Relaxed structures: CaLaPd2As2

A uniaxial stress strained CaLaPd2As2 along [11-20]. Positive strain is tensile. The atoms and the rest of the lattice relaxed, so that the only stress is the imposed one.

CaLaPd2As2 (P-3m1), relaxed in r2SCAN+D3(BJ) (our DFT code):
{"group": "P-3m1", "cell": {"a": 4.292, "c": 8.055}, "sites": [["As", "2d", "1/3", "2/3", 0.7493], ["Ca", "1a", 0, 0, 0], ["La", "1b", 0, 0, 0.5], ["Pd", "2d", "1/3", "2/3", 0.2384]]}

CaLaPd2As2 (P-3m1), relaxed in HSE06 (our DFT code):
{"group": "P-3m1", "cell": {"a": 4.31, "c": 8.143}, "sites": [["As", "2d", "1/3", "2/3", 0.7466], ["Ca", "1a", 0, 0, 0], ["La", "1b", 0, 0, 0.5], ["Pd", "2d", "1/3", "2/3", 0.2408]]}

CaLaPd2As2 (P-3m1), relaxed in HSE12s+SOC (our DFT code):
{"group": "P-3m1", "cell": {"a": 4.309, "c": 8.141}, "sites": [["As", "2d", "1/3", "2/3", 0.7468], ["Ca", "1a", 0, 0, 0], ["La", "1b", 0, 0, 0.5], ["Pd", "2d", "1/3", "2/3", 0.2405]]}

CaLaPd2As2 (P-3m1), relaxed in vdW-DF-cx (SIESTA):
{"group": "P-3m1", "cell": {"a": 4.33, "c": 7.924}, "sites": [["As", "2d", "1/3", "2/3", 0.749], ["Ca", "1a", 0, 0, 0], ["La", "1b", 0, 0, 0.5], ["Pd", "2d", "1/3", "2/3", 0.2381]]}

CaLaPd2As2 (P-3m1), +1.2% uniaxial strain along [11-20], relaxed in r2SCAN (our DFT code):
{"group": "C2/m", "cell": {"a": 7.416, "b": 4.364, "c": 8.138, "beta": 90.28}, "sites": [["As", "4i", 0.1673, 0.5, 0.7486], ["Ca", "2a", 0, 0, 0], ["La", "2c", 0, 0, 0.5], ["Pd", "4i", 0.1687, 0.5, 0.2404]]}

CaLaPd2As2 (P-3m1), +1.2% uniaxial strain along [11-20], relaxed in PBEsol (our DFT code):
{"group": "C2/m", "cell": {"a": 7.353, "b": 4.328, "c": 8.017, "beta": 90.3}, "sites": [["As", "4i", 0.1673, 0.5, 0.7467], ["Ca", "2a", 0, 0, 0], ["La", "2c", 0, 0, 0.5], ["Pd", "4i", 0.1687, 0.5, 0.2392]]}

CaLaPd2As2 (P-3m1), +1.2% uniaxial strain along [11-20], relaxed in r2SCAN+D3(BJ) (our DFT code):
{"group": "C2/m", "cell": {"a": 7.381, "b": 4.344, "c": 8.042, "beta": 90.28}, "sites": [["As", "4i", 0.1673, 0.5, 0.7492], ["Ca", "2a", 0, 0, 0], ["La", "2c", 0, 0, 0.5], ["Pd", "4i", 0.1686, 0.5, 0.2384]]}

CaLaPd2As2 (P-3m1), +1.2% uniaxial strain along [11-20], relaxed in HSE06 (our DFT code):
{"group": "C2/m", "cell": {"a": 7.417, "b": 4.362, "c": 8.129, "beta": 90.24}, "sites": [["As", "4i", 0.1674, 0.5, 0.7466], ["Ca", "2a", 0, 0, 0], ["La", "2c", 0, 0, 0.5], ["Pd", "4i", 0.1682, 0.5, 0.2408]]}

CaLaPd2As2 (P-3m1), +1.2% uniaxial strain along [11-20], relaxed in HSE12s+SOC (our DFT code):
{"group": "C2/m", "cell": {"a": 7.416, "b": 4.361, "c": 8.127, "beta": 90.23}, "sites": [["As", "4i", 0.1674, 0.5, 0.7467], ["Ca", "2a", 0, 0, 0], ["La", "2c", 0, 0, 0.5], ["Pd", "4i", 0.1681, 0.5, 0.2406]]}

CaLaPd2As2 (P-3m1), +2.4% uniaxial strain along [11-20], relaxed in r2SCAN (our DFT code):
{"group": "C2/m", "cell": {"a": 7.369, "b": 4.416, "c": 8.123, "beta": 90.53}, "sites": [["As", "4i", 0.1678, 0.5, 0.7485], ["Ca", "2a", 0, 0, 0], ["La", "2c", 0, 0, 0.5], ["Pd", "4i", 0.1706, 0.5, 0.2405]]}

CaLaPd2As2 (P-3m1), +2.4% uniaxial strain along [11-20], relaxed in PBEsol (our DFT code):
{"group": "C2/m", "cell": {"a": 7.307, "b": 4.379, "c": 8.001, "beta": 90.57}, "sites": [["As", "4i", 0.1678, 0.5, 0.7467], ["Ca", "2a", 0, 0, 0], ["La", "2c", 0, 0, 0.5], ["Pd", "4i", 0.1705, 0.5, 0.2393]]}

CaLaPd2As2 (P-3m1), +2.4% uniaxial strain along [11-20], relaxed in r2SCAN+D3(BJ) (our DFT code):
{"group": "C2/m", "cell": {"a": 7.333, "b": 4.395, "c": 8.03, "beta": 90.53}, "sites": [["As", "4i", 0.1678, 0.5, 0.7492], ["Ca", "2a", 0, 0, 0], ["La", "2c", 0, 0, 0.5], ["Pd", "4i", 0.1705, 0.5, 0.2385]]}

CaLaPd2As2 (P-3m1), +2.4% uniaxial strain along [11-20], relaxed in HSE06 (our DFT code):
{"group": "C2/m", "cell": {"a": 7.371, "b": 4.414, "c": 8.117, "beta": 90.48}, "sites": [["As", "4i", 0.168, 0.5, 0.7465], ["Ca", "2a", 0, 0, 0], ["La", "2c", 0, 0, 0.5], ["Pd", "4i", 0.1697, 0.5, 0.241]]}

CaLaPd2As2 (P-3m1), +2.4% uniaxial strain along [11-20], relaxed in HSE12s+SOC (our DFT code):
{"group": "C2/m", "cell": {"a": 7.37, "b": 4.413, "c": 8.115, "beta": 90.46}, "sites": [["As", "4i", 0.1681, 0.5, 0.7466], ["Ca", "2a", 0, 0, 0], ["La", "2c", 0, 0, 0.5], ["Pd", "4i", 0.1696, 0.5, 0.2407]]}

CaLaPd2As2 (P-3m1), +3.6% uniaxial strain along [11-20], relaxed in r2SCAN (our DFT code):
{"group": "C2/m", "cell": {"a": 7.328, "b": 4.468, "c": 8.108, "beta": 90.75}, "sites": [["As", "4i", 0.1681, 0.5, 0.7484], ["Ca", "2a", 0, 0, 0], ["La", "2c", 0, 0, 0.5], ["Pd", "4i", 0.1723, 0.5, 0.2406]]}

CaLaPd2As2 (P-3m1), +3.6% uniaxial strain along [11-20], relaxed in PBEsol (our DFT code):
{"group": "C2/m", "cell": {"a": 7.267, "b": 4.43, "c": 7.982, "beta": 90.8}, "sites": [["As", "4i", 0.1681, 0.5, 0.7466], ["Ca", "2a", 0, 0, 0], ["La", "2c", 0, 0, 0.5], ["Pd", "4i", 0.1722, 0.5, 0.2394]]}

CaLaPd2As2 (P-3m1), +3.6% uniaxial strain along [11-20], relaxed in r2SCAN+D3(BJ) (our DFT code):
{"group": "C2/m", "cell": {"a": 7.291, "b": 4.447, "c": 8.016, "beta": 90.76}, "sites": [["As", "4i", 0.1681, 0.5, 0.749], ["Ca", "2a", 0, 0, 0], ["La", "2c", 0, 0, 0.5], ["Pd", "4i", 0.1723, 0.5, 0.2386]]}

CaLaPd2As2 (P-3m1), +3.6% uniaxial strain along [11-20], relaxed in HSE06 (our DFT code):
{"group": "C2/m", "cell": {"a": 7.33, "b": 4.465, "c": 8.106, "beta": 90.72}, "sites": [["As", "4i", 0.1685, 0.5, 0.7463], ["Ca", "2a", 0, 0, 0], ["La", "2c", 0, 0, 0.5], ["Pd", "4i", 0.1711, 0.5, 0.2411]]}

CaLaPd2As2 (P-3m1), +3.6% uniaxial strain along [11-20], relaxed in HSE12s+SOC (our DFT code):
{"group": "C2/m", "cell": {"a": 7.33, "b": 4.465, "c": 8.105, "beta": 90.69}, "sites": [["As", "4i", 0.1686, 0.5, 0.7464], ["Ca", "2a", 0, 0, 0], ["La", "2c", 0, 0, 0.5], ["Pd", "4i", 0.1711, 0.5, 0.2409]]}

CaLaPd2As2 (P-3m1), +3.6% uniaxial strain along [11-20], relaxed in vdW-DF-cx (SIESTA):
{"group": "C2/m", "cell": {"a": 7.371, "b": 4.486, "c": 7.863, "beta": 90.61}, "sites": [["As", "4i", 0.1679, 0.5, 0.7494], ["Ca", "2a", 0, 0, 0], ["La", "2c", 0, 0, 0.5], ["Pd", "4i", 0.1724, 0.5, 0.2378]]}

CaLaPd2As2 (P-3m1), +3.6% uniaxial strain along [11-20], other dimensions held, relaxed in r2SCAN (our DFT code):
{"group": "C2/m", "cell": {"a": 7.47, "b": 4.468, "c": 8.151, "beta": 90.0}, "sites": [["As", "4i", 0.1671, 0.5, 0.2522], ["Ca", "2a", 0, 0, 0], ["La", "2c", 0, 0, 0.5], ["Pd", "4i", 0.1709, 0.5, 0.758]]}

CaLaPd2As2 (P-3m1), +3.6% uniaxial strain along [11-20], other dimensions held, relaxed in PBEsol (our DFT code):
{"group": "C2/m", "cell": {"a": 7.407, "b": 4.43, "c": 8.034, "beta": 90.0}, "sites": [["As", "4i", 0.1671, 0.5, 0.2541], ["Ca", "2a", 0, 0, 0], ["La", "2c", 0, 0, 0.5], ["Pd", "4i", 0.1709, 0.5, 0.7588]]}

CaLaPd2As2 (P-3m1), +3.6% uniaxial strain along [11-20], other dimensions held, relaxed in r2SCAN+D3(BJ) (our DFT code):
{"group": "C2/m", "cell": {"a": 7.434, "b": 4.447, "c": 8.057, "beta": 90.0}, "sites": [["As", "4i", 0.1672, 0.5, 0.2516], ["Ca", "2a", 0, 0, 0], ["La", "2c", 0, 0, 0.5], ["Pd", "4i", 0.1708, 0.5, 0.7601]]}

CaLaPd2As2 (P-3m1), +3.6% uniaxial strain along [11-20], other dimensions held, relaxed in HSE06 (our DFT code):
{"group": "C2/m", "cell": {"a": 7.465, "b": 4.465, "c": 8.143, "beta": 90.0}, "sites": [["As", "4i", 0.1674, 0.5, 0.2542], ["Ca", "2a", 0, 0, 0], ["La", "2c", 0, 0, 0.5], ["Pd", "4i", 0.1701, 0.5, 0.7575]]}

CaLaPd2As2 (P-3m1), +3.6% uniaxial strain along [11-20], other dimensions held, relaxed in HSE12s+SOC (our DFT code):
{"group": "C2/m", "cell": {"a": 7.464, "b": 4.465, "c": 8.141, "beta": 90.0}, "sites": [["As", "4i", 0.1675, 0.5, 0.2541], ["Ca", "2a", 0, 0, 0], ["La", "2c", 0, 0, 0.5], ["Pd", "4i", 0.17, 0.5, 0.7577]]}
